AcLaTl2Se2S2 (P2/m)

AcLaTl2Se2S2 was derived from AcLaTl2Se4 (P2/m) by replacing 50% of the Se by S in an ordered pattern.

Method
The geometry is from HSE06 (our DFT code, 590 eV cutoff) under symmetry constraints. Values from r2SCAN (our DFT code) and the machine-learned potential MACE-MPA-0 follow a separate relaxation.

Computing times, on virtual CPUs of a shared AMD EPYC server
Method | k-points | One run
HSE06 (our DFT code) | 2×4×2 | 63 s on 2 CPUs
r2SCAN (our DFT code) | 4×6×4 | 2 min on 1 CPU
LAK (VASP) | 4×6×4 | not given
HSE12s (our DFT code) | 2×4×2 | 77 s on 2 CPUs
MACE-MPA-0 | n/a | under 1 s on 1 CPU
One run is the wall time to compute the 8-atom cell from scratch, at fixed geometry with those k-points, plus any analysis of its bands, orbitals and charges, which differs between methods. Semilocal runs correct the energies, forces and stresses of HSE06 (our DFT code) and HSE12s (our DFT code) for a coarse k-mesh, and a single run's time leaves them out.

Spin-orbit coupling is left out of the properties listed below, though the crystal holds Ac and Tl. The formation energy's elemental references include the S8 molecule. The HSE06 k-mesh is coarse, which can put its gap about 0.05 eV off.

Structure
The crystal is monoclinic (P2/m). Its primitive cell in POSCAR format:
AcLaTl2Se2S2
1.0
7.6577 0 -0.0295
0 4.4198 0
-2.5796 0 7.6025
Se S La Tl Ac
2 2 1 2 1
Direct
0.2335 0 0.7204
0.7665 0 0.2796
0.257 0.5 0.3009
0.743 0.5 0.6991
0 0.5 0.5
0 0 0
0.5 0.5 0
0.5 0 0.5

La has 2 S at 2.91 and 4 Se at 3.03 Å; Ac has 4 S at 2.99 and 2 Se at 3.11 Å.

Properties
Property | HSE06 | r2SCAN | MACE-MPA-0
Band gap (eV) | 2.57 | 2.26 | n/a
Formation energy (eV/atom) | −1.639 | −1.707 | −1.488
Volume per atom (Å³) | 32.12 | 32.05 | 32.48
Bulk modulus (GPa) | n/a | n/a | 35
Harmonic-mean hole mass (m_e) | n/a | 0.38 | n/a
Shear modulus (GPa) | n/a | n/a | 18

In HSE06 the gap is indirect.

Stability
At 0 K, HSE06 finds no imaginary vibration at the zone centre, though MACE-MPA-0 finds a vibration that is very soft or unstable. Its HSE06 energy of mixing from AcLaTl2Se4 and AcLaTl2S4 in the P2/m structure is +3 meV/atom.